La3BiAs2 (Immm)

This crystal was modelled from La3PAs2 (Immm) by replacing P by Bi.

r2SCAN: meta-GGA DFT (our DFT code), gave the structure
HSE06: hybrid DFT (our DFT code), relaxed for itself
PBEsol: plane-wave DFT (our DFT code), relaxed for itself
PET-OMAD-S: machine-learned potential, relaxed for itself

Computing times, on virtual CPUs of a shared AMD EPYC server
Method | k-points | One run
r2SCAN (our DFT code) | 9×9×9 | 2 min on 1 CPU
PBEsol (our DFT code) | 9×9×9 | 65 s on 1 CPU
MS1 (VASP) | 9×9×9 | not given
r2SCAN+SOC (our DFT code) | 9×9×9 | 1.9 min on 2 CPUs
HSE06 (our DFT code) | 7×7×7 | 38 s on 8 CPUs
PET-OMAD-S | n/a | under 1 s on 1 CPU
One run is the wall time to compute the 6-atom cell from scratch, at fixed geometry with those k-points, plus any analysis of its bands, orbitals and charges, which differs between methods.

HSE06 tends to make a metal's bands too wide and its moments too large, so a GGA is often nearer to measurement. The density of states is a broadened average over interpolated bands, and can be 20% or more from the value at the Fermi level itself.

{"space_group": "Immm (No. 71)", "abc_angstrom": [4.47, 6.385, 13.506], "angles": [90, 90, 90], "sites": [["Bi", "2d", 0, 0.5, 0], ["As", "4j", 0.5, 0, 0.1649], ["La", "2a", 0, 0, 0], ["La", "4i", 0, 0, 0.3214]]}

Property | r2SCAN | HSE06 | PBEsol | PET-OMAD-S
Formation energy (eV/atom) | −1.633 | −1.613 | −1.345 | −1.193
Volume per atom (Å³) | 32.12 | 31.77 | 30.68 | 31.18
Bulk modulus (GPa) | n/a | 62 | 64 | n/a
Density of states at E_F (states/eV per atom) | 0.07 | 0.07 | 0.16 | n/a
Shear modulus (GPa) | n/a | 39 | 36 | n/a
Debye temperature from elasticity (K) | n/a | 250 | 239 | n/a
Highest phonon at Γ (cm⁻¹) | 154 | 157 | 156 | 137

It has no band gap in r2SCAN. It has none in HSE06 either.

At 0 K, r2SCAN finds no imaginary vibration at the zone centre, though PET-OMAD-S finds almost no stiffness against one strain.